Relaxed structures: Ba2Au4GaGe3

In Ba2Au4GaGe3, every Ba atom was replaced by Ca or Eu. Each began in the structure of Ba2Au4GaGe3, and the atoms and the lattice relaxed within its symmetry.

Eu2Au4GaGe3 (P-4m2), spin-polarized, relaxed in r2SCAN (VASP):
{"group": "P-4m2", "cell": {"a": 4.393, "c": 10.735}, "sites": [["Au", "1a", 0, 0, 0], ["Au", "1b", 0.5, 0.5, 0], ["Au", "2g", 0, 0.5, 0.632], ["Eu", "2g", 0, 0.5, 0.2452], ["Ga", "1c", 0.5, 0.5, 0.5], ["Ge", "1d", 0, 0, 0.5], ["Ge", "2g", 0, 0.5, 0.8655]]}

Ca2Au4GaGe3 (P-4m2), held on the lattice of Ba2Au4GaGe3, relaxed in PBEsol (VASP):
{"group": "P-4m2", "cell": {"a": 4.573, "c": 10.519}, "sites": [["Au", "1a", 0, 0, 0], ["Au", "1b", 0.5, 0.5, 0], ["Au", "2g", 0, 0.5, 0.6287], ["Ca", "2g", 0, 0.5, 0.2392], ["Ga", "1c", 0.5, 0.5, 0.5], ["Ge", "1d", 0, 0, 0.5], ["Ge", "2g", 0, 0.5, 0.8706]]}

Ca2Au4GaGe3 (P-4m2), held on the lattice of Ba2Au4GaGe3, relaxed in r2SCAN (VASP):
{"group": "P-4m2", "cell": {"a": 4.623, "c": 10.61}, "sites": [["Au", "1a", 0, 0, 0], ["Au", "1b", 0.5, 0.5, 0], ["Au", "2g", 0, 0.5, 0.6276], ["Ca", "2g", 0, 0.5, 0.2386], ["Ga", "1c", 0.5, 0.5, 0.5], ["Ge", "1d", 0, 0, 0.5], ["Ge", "2g", 0, 0.5, 0.8703]]}
